Computed properties of TiAuCu2 (P4/mmm)

The starting structure is that of AuCu (P4/mmm), with half of the Au replaced by Ti in one ordered arrangement.

The geometry is from PBEsol (GPAW, 550 eV cutoff) under symmetry constraints. Values from the machine-learned potential PET-OMat-S follow a separate relaxation.

Computing times, on virtual CPUs of a shared server
Method | k-points | One run
PBEsol (GPAW) | 12×12×7 | 3.5 min on 2 CPUs
PET-OMat-S | n/a | under 1 s on 1 CPU
One run is the wall time to compute the 4-atom cell from scratch, at fixed geometry with those k-points, plus any analysis of its bands, orbitals and charges, which differs between methods.

The density of states is a broadened average over interpolated bands, and can be 20% or more from the value at the Fermi level itself. The Fermi velocity is from interpolated bands, which at times puts it 10 to 20% too low. The spins were started parallel, and another order may lie lower.

data_TiAuCu2
_symmetry_space_group_name_H-M 'P4/mmm'
_symmetry_Int_Tables_number 123
_cell_length_a 3.151
_cell_length_b 3.151
_cell_length_c 5.698
_cell_angle_alpha 90
_cell_angle_beta 90
_cell_angle_gamma 90
loop_
_atom_site_label
_atom_site_fract_x
_atom_site_fract_y
_atom_site_fract_z
Ti1 0 0 0
Cu1 0.5 0.5 0.2426
Au1 0 0 0.5

Property | Method and value
Formation energy (eV/atom) | PBEsol gives −0.110, PET-OMat-S gives −0.110
Spin moment per atom (μB) | PBEsol gives 0.12
Volume per atom (Å³) | PBEsol gives 14.15, PET-OMat-S gives 14.63
Bulk modulus (GPa) | PET-OMat-S gives 135
Density of states at E_F (states/eV per atom) | PBEsol gives 0.81
Highest phonon at Γ (cm⁻¹) | PBEsol gives 232, PET-OMat-S gives 226
Mean Fermi velocity (10⁵ m/s) | PBEsol gives 2.6

It has no band gap in PBEsol. The force field EAM has no result, as it relaxes the parent to another structure.

At 0 K, PBEsol finds almost no stiffness against one strain.